Relaxed structures: CaZnGa2Al

Biaxial strain was applied to CaZnGa2Al in the (001) plane. Positive strain is tensile. The atoms and the rest of the lattice relaxed, so that the only stress is the imposed one.

CaZnGa2Al (I-4m2), relaxed in PBEsol (our DFT code):
{"group": "I-4m2", "cell": {"a": 4.13, "c": 11.002}, "sites": [["Al", "2d", 0, 0.5, 0.75], ["Ca", "2a", 0, 0, 0], ["Ga", "4e", 0, 0, 0.3887], ["Zn", "2c", 0, 0.5, 0.25]]}

CaZnGa2Al (I-4m2), relaxed in BLYP (VASP):
{"group": "I-4m2", "cell": {"a": 4.288, "c": 11.326}, "sites": [["Al", "2d", 0, 0.5, 0.75], ["Ca", "2a", 0, 0, 0], ["Ga", "4e", 0, 0, 0.3874], ["Zn", "2c", 0, 0.5, 0.25]]}

CaZnGa2Al (I-4m2), relaxed in BEEF-vdW (VASP):
{"group": "I-4m2", "cell": {"a": 4.223, "c": 11.219}, "sites": [["Al", "2d", 0, 0.5, 0.75], ["Ca", "2a", 0, 0, 0], ["Ga", "4e", 0, 0, 0.3882], ["Zn", "2c", 0, 0.5, 0.25]]}

CaZnGa2Al (I-4m2), relaxed in r2SCAN+SOC (our DFT code):
{"group": "I-4m2", "cell": {"a": 4.158, "c": 11.036}, "sites": [["Al", "2d", 0, 0.5, 0.75], ["Ca", "2a", 0, 0, 0], ["Ga", "4e", 0, 0, 0.3882], ["Zn", "2c", 0, 0.5, 0.25]]}

CaZnGa2Al (I-4m2), relaxed in HSE06 (our DFT code):
{"group": "I-4m2", "cell": {"a": 4.187, "c": 11.155}, "sites": [["Al", "2d", 0, 0.5, 0.75], ["Ca", "2a", 0, 0, 0], ["Ga", "4e", 0, 0, 0.3886], ["Zn", "2c", 0, 0.5, 0.25]]}

CaZnGa2Al (I-4m2), relaxed in HISS (our DFT code):
{"group": "I-4m2", "cell": {"a": 4.171, "c": 11.101}, "sites": [["Al", "2d", 0, 0.5, 0.75], ["Ca", "2a", 0, 0, 0], ["Ga", "4e", 0, 0, 0.3887], ["Zn", "2c", 0, 0.5, 0.25]]}

CaZnGa2Al (I-4m2), -1.5% biaxial strain in the (001) plane, relaxed in r2SCAN (our DFT code):
{"group": "I-4m2", "cell": {"a": 4.097, "c": 11.106}, "sites": [["Al", "2d", 0, 0.5, 0.75], ["Ca", "2a", 0, 0, 0], ["Ga", "4e", 0, 0, 0.3888], ["Zn", "2c", 0, 0.5, 0.25]]}

CaZnGa2Al (I-4m2), -1.5% biaxial strain in the (001) plane, relaxed in PBEsol (our DFT code):
{"group": "I-4m2", "cell": {"a": 4.068, "c": 11.083}, "sites": [["Al", "2d", 0, 0.5, 0.75], ["Ca", "2a", 0, 0, 0], ["Ga", "4e", 0, 0, 0.3894], ["Zn", "2c", 0, 0.5, 0.25]]}

CaZnGa2Al (I-4m2), -1.5% biaxial strain in the (001) plane, relaxed in BLYP (VASP):
{"group": "I-4m2", "cell": {"a": 4.223, "c": 11.403}, "sites": [["Al", "2d", 0, 0.5, 0.75], ["Ca", "2a", 0, 0, 0], ["Ga", "4e", 0, 0, 0.3881], ["Zn", "2c", 0, 0.5, 0.25]]}

CaZnGa2Al (I-4m2), -1.5% biaxial strain in the (001) plane, relaxed in BEEF-vdW (VASP):
{"group": "I-4m2", "cell": {"a": 4.159, "c": 11.3}, "sites": [["Al", "2d", 0, 0.5, 0.75], ["Ca", "2a", 0, 0, 0], ["Ga", "4e", 0, 0, 0.3889], ["Zn", "2c", 0, 0.5, 0.25]]}

CaZnGa2Al (I-4m2), -1.5% biaxial strain in the (001) plane, relaxed in r2SCAN+SOC (our DFT code):
{"group": "I-4m2", "cell": {"a": 4.096, "c": 11.106}, "sites": [["Al", "2d", 0, 0.5, 0.75], ["Ca", "2a", 0, 0, 0], ["Ga", "4e", 0, 0, 0.3888], ["Zn", "2c", 0, 0.5, 0.25]]}

CaZnGa2Al (I-4m2), -1.5% biaxial strain in the (001) plane, relaxed in HSE06 (our DFT code):
{"group": "I-4m2", "cell": {"a": 4.124, "c": 11.204}, "sites": [["Al", "2d", 0, 0.5, 0.75], ["Ca", "2a", 0, 0, 0], ["Ga", "4e", 0, 0, 0.3892], ["Zn", "2c", 0, 0.5, 0.25]]}

CaZnGa2Al (I-4m2), -1.5% biaxial strain in the (001) plane, relaxed in HISS (our DFT code):
{"group": "I-4m2", "cell": {"a": 4.109, "c": 11.147}, "sites": [["Al", "2d", 0, 0.5, 0.75], ["Ca", "2a", 0, 0, 0], ["Ga", "4e", 0, 0, 0.3892], ["Zn", "2c", 0, 0.5, 0.25]]}

CaZnGa2Al (I-4m2), +1.5% biaxial strain in the (001) plane, relaxed in r2SCAN (our DFT code):
{"group": "I-4m2", "cell": {"a": 4.221, "c": 10.967}, "sites": [["Al", "2d", 0, 0.5, 0.75], ["Ca", "2a", 0, 0, 0], ["Ga", "4e", 0, 0, 0.3874], ["Zn", "2c", 0, 0.5, 0.25]]}

CaZnGa2Al (I-4m2), +1.5% biaxial strain in the (001) plane, relaxed in PBEsol (our DFT code):
{"group": "I-4m2", "cell": {"a": 4.192, "c": 10.926}, "sites": [["Al", "2d", 0, 0.5, 0.75], ["Ca", "2a", 0, 0, 0], ["Ga", "4e", 0, 0, 0.3879], ["Zn", "2c", 0, 0.5, 0.25]]}

CaZnGa2Al (I-4m2), +1.5% biaxial strain in the (001) plane, relaxed in BLYP (VASP):
{"group": "I-4m2", "cell": {"a": 4.352, "c": 11.25}, "sites": [["Al", "2d", 0, 0.5, 0.75], ["Ca", "2a", 0, 0, 0], ["Ga", "4e", 0, 0, 0.3867], ["Zn", "2c", 0, 0.5, 0.25]]}

CaZnGa2Al (I-4m2), +1.5% biaxial strain in the (001) plane, relaxed in BEEF-vdW (VASP):
{"group": "I-4m2", "cell": {"a": 4.286, "c": 11.147}, "sites": [["Al", "2d", 0, 0.5, 0.75], ["Ca", "2a", 0, 0, 0], ["Ga", "4e", 0, 0, 0.3874], ["Zn", "2c", 0, 0.5, 0.25]]}

CaZnGa2Al (I-4m2), +1.5% biaxial strain in the (001) plane, relaxed in r2SCAN+SOC (our DFT code):
{"group": "I-4m2", "cell": {"a": 4.221, "c": 10.966}, "sites": [["Al", "2d", 0, 0.5, 0.75], ["Ca", "2a", 0, 0, 0], ["Ga", "4e", 0, 0, 0.3875], ["Zn", "2c", 0, 0.5, 0.25]]}

CaZnGa2Al (I-4m2), +1.5% biaxial strain in the (001) plane, relaxed in HSE06 (our DFT code):
{"group": "I-4m2", "cell": {"a": 4.249, "c": 11.098}, "sites": [["Al", "2d", 0, 0.5, 0.75], ["Ca", "2a", 0, 0, 0], ["Ga", "4e", 0, 0, 0.388], ["Zn", "2c", 0, 0.5, 0.25]]}

CaZnGa2Al (I-4m2), +1.5% biaxial strain in the (001) plane, relaxed in HISS (our DFT code):
{"group": "I-4m2", "cell": {"a": 4.234, "c": 11.05}, "sites": [["Al", "2d", 0, 0.5, 0.75], ["Ca", "2a", 0, 0, 0], ["Ga", "4e", 0, 0, 0.3881], ["Zn", "2c", 0, 0.5, 0.25]]}

CaZnGa2Al (I-4m2), +3% biaxial strain in the (001) plane, relaxed in r2SCAN (our DFT code):
{"group": "I-4m2", "cell": {"a": 4.284, "c": 10.893}, "sites": [["Al", "2d", 0, 0.5, 0.75], ["Ca", "2a", 0, 0, 0], ["Ga", "4e", 0, 0, 0.3867], ["Zn", "2c", 0, 0.5, 0.25]]}

CaZnGa2Al (I-4m2), +3% biaxial strain in the (001) plane, relaxed in PBEsol (our DFT code):
{"group": "I-4m2", "cell": {"a": 4.254, "c": 10.843}, "sites": [["Al", "2d", 0, 0.5, 0.75], ["Ca", "2a", 0, 0, 0], ["Ga", "4e", 0, 0, 0.387], ["Zn", "2c", 0, 0.5, 0.25]]}

CaZnGa2Al (I-4m2), +3% biaxial strain in the (001) plane, relaxed in BLYP (VASP):
{"group": "I-4m2", "cell": {"a": 4.416, "c": 11.16}, "sites": [["Al", "2d", 0, 0.5, 0.75], ["Ca", "2a", 0, 0, 0], ["Ga", "4e", 0, 0, 0.3858], ["Zn", "2c", 0, 0.5, 0.25]]}

CaZnGa2Al (I-4m2), +3% biaxial strain in the (001) plane, relaxed in BEEF-vdW (VASP):
{"group": "I-4m2", "cell": {"a": 4.349, "c": 11.066}, "sites": [["Al", "2d", 0, 0.5, 0.75], ["Ca", "2a", 0, 0, 0], ["Ga", "4e", 0, 0, 0.3865], ["Zn", "2c", 0, 0.5, 0.25]]}

CaZnGa2Al (I-4m2), +3% biaxial strain in the (001) plane, relaxed in r2SCAN+SOC (our DFT code):
{"group": "I-4m2", "cell": {"a": 4.283, "c": 10.892}, "sites": [["Al", "2d", 0, 0.5, 0.75], ["Ca", "2a", 0, 0, 0], ["Ga", "4e", 0, 0, 0.3867], ["Zn", "2c", 0, 0.5, 0.25]]}

CaZnGa2Al (I-4m2), +3% biaxial strain in the (001) plane, relaxed in HSE06 (our DFT code):
{"group": "I-4m2", "cell": {"a": 4.312, "c": 11.03}, "sites": [["Al", "2d", 0, 0.5, 0.75], ["Ca", "2a", 0, 0, 0], ["Ga", "4e", 0, 0, 0.3874], ["Zn", "2c", 0, 0.5, 0.25]]}

CaZnGa2Al (I-4m2), +3% biaxial strain in the (001) plane, relaxed in HISS (our DFT code):
{"group": "I-4m2", "cell": {"a": 4.296, "c": 10.991}, "sites": [["Al", "2d", 0, 0.5, 0.75], ["Ca", "2a", 0, 0, 0], ["Ga", "4e", 0, 0, 0.3875], ["Zn", "2c", 0, 0.5, 0.25]]}

CaZnGa2Al (I-4m2), +3% biaxial strain in the (001) plane, other dimensions held, relaxed in r2SCAN (our DFT code):
{"group": "I-4m2", "cell": {"a": 4.284, "c": 11.034}, "sites": [["Al", "2d", 0, 0.5, 0.75], ["Ca", "2a", 0, 0, 0], ["Ga", "4e", 0, 0, 0.387], ["Zn", "2c", 0, 0.5, 0.25]]}

CaZnGa2Al (I-4m2), +3% biaxial strain in the (001) plane, other dimensions held, relaxed in PBEsol (our DFT code):
{"group": "I-4m2", "cell": {"a": 4.254, "c": 11.002}, "sites": [["Al", "2d", 0, 0.5, 0.75], ["Ca", "2a", 0, 0, 0], ["Ga", "4e", 0, 0, 0.3874], ["Zn", "2c", 0, 0.5, 0.25]]}

CaZnGa2Al (I-4m2), +3% biaxial strain in the (001) plane, other dimensions held, relaxed in BLYP (VASP):
{"group": "I-4m2", "cell": {"a": 4.416, "c": 11.326}, "sites": [["Al", "2d", 0, 0.5, 0.75], ["Ca", "2a", 0, 0, 0], ["Ga", "4e", 0, 0, 0.3862], ["Zn", "2c", 0, 0.5, 0.25]]}

CaZnGa2Al (I-4m2), +3% biaxial strain in the (001) plane, other dimensions held, relaxed in BEEF-vdW (VASP):
{"group": "I-4m2", "cell": {"a": 4.349, "c": 11.219}, "sites": [["Al", "2d", 0, 0.5, 0.75], ["Ca", "2a", 0, 0, 0], ["Ga", "4e", 0, 0, 0.3868], ["Zn", "2c", 0, 0.5, 0.25]]}

CaZnGa2Al (I-4m2), +3% biaxial strain in the (001) plane, other dimensions held, relaxed in r2SCAN+SOC (our DFT code):
{"group": "I-4m2", "cell": {"a": 4.283, "c": 11.038}, "sites": [["Al", "2d", 0, 0.5, 0.75], ["Ca", "2a", 0, 0, 0], ["Ga", "4e", 0, 0, 0.387], ["Zn", "2c", 0, 0.5, 0.25]]}

CaZnGa2Al (I-4m2), +3% biaxial strain in the (001) plane, other dimensions held, relaxed in HSE06 (our DFT code):
{"group": "I-4m2", "cell": {"a": 4.312, "c": 11.155}, "sites": [["Al", "2d", 0, 0.5, 0.75], ["Ca", "2a", 0, 0, 0], ["Ga", "4e", 0, 0, 0.3876], ["Zn", "2c", 0, 0.5, 0.25]]}

CaZnGa2Al (I-4m2), +3% biaxial strain in the (001) plane, other dimensions held, relaxed in HISS (our DFT code):
{"group": "I-4m2", "cell": {"a": 4.296, "c": 11.102}, "sites": [["Al", "2d", 0, 0.5, 0.75], ["Ca", "2a", 0, 0, 0], ["Ga", "4e", 0, 0, 0.3877], ["Zn", "2c", 0, 0.5, 0.25]]}
